Relaxed structures: V6MoRh

In V6MoRh, every V atom was replaced by Nb, Ta or W. Each began in the structure of V6MoRh, and the atoms and the lattice relaxed within its symmetry.

V6MoRh (Cmmm), relaxed in r2SCAN-L (VASP):
{"group": "Cmmm", "cell": {"a": 6.02, "b": 8.571, "c": 4.228}, "sites": [["Mo", "2a", 0, 0, 0], ["Rh", "2b", 0, 0.5, 0], ["V", "4e", 0.25, 0.25, 0], ["V", "4h", 0.2442, 0, 0.5], ["V", "4j", 0, 0.2507, 0.5]]}

Nb6MoRh (Cmmm), relaxed in PBEsol (our DFT code):
{"group": "Cmmm", "cell": {"a": 6.429, "b": 9.169, "c": 4.508}, "sites": [["Mo", "2a", 0, 0, 0], ["Nb", "4e", 0.25, 0.25, 0], ["Nb", "4h", 0.2448, 0, 0.5], ["Nb", "4j", 0, 0.2514, 0.5], ["Rh", "2b", 0, 0.5, 0]]}

Nb6MoRh (Cmmm), relaxed in r2SCAN+SOC (our DFT code):
{"group": "Cmmm", "cell": {"a": 6.482, "b": 9.253, "c": 4.54}, "sites": [["Mo", "2a", 0, 0, 0], ["Nb", "4e", 0.25, 0.25, 0], ["Nb", "4h", 0.2447, 0, 0.5], ["Nb", "4j", 0, 0.2511, 0.5], ["Rh", "2b", 0, 0.5, 0]]}

Nb6MoRh (Cmmm), relaxed in HSE06 (our DFT code):
{"group": "Cmmm", "cell": {"a": 6.447, "b": 9.243, "c": 4.51}, "sites": [["Mo", "2a", 0, 0, 0], ["Nb", "4e", 0.25, 0.25, 0], ["Nb", "4h", 0.2437, 0, 0.5], ["Nb", "4j", 0, 0.2509, 0.5], ["Rh", "2b", 0, 0.5, 0]]}

Nb6MoRh (Cmmm), relaxed in HISS (our DFT code):
{"group": "Cmmm", "cell": {"a": 6.444, "b": 9.243, "c": 4.504}, "sites": [["Mo", "2a", 0, 0, 0], ["Nb", "4e", 0.25, 0.25, 0], ["Nb", "4h", 0.2438, 0, 0.5], ["Nb", "4j", 0, 0.2509, 0.5], ["Rh", "2b", 0, 0.5, 0]]}

Ta6MoRh (Cmmm), relaxed in r2SCAN-L (VASP):
{"group": "Cmmm", "cell": {"a": 6.484, "b": 9.266, "c": 4.582}, "sites": [["Mo", "2a", 0, 0, 0], ["Rh", "2b", 0, 0.5, 0], ["Ta", "4e", 0.25, 0.25, 0], ["Ta", "4h", 0.2447, 0, 0.5], ["Ta", "4j", 0, 0.2503, 0.5]]}
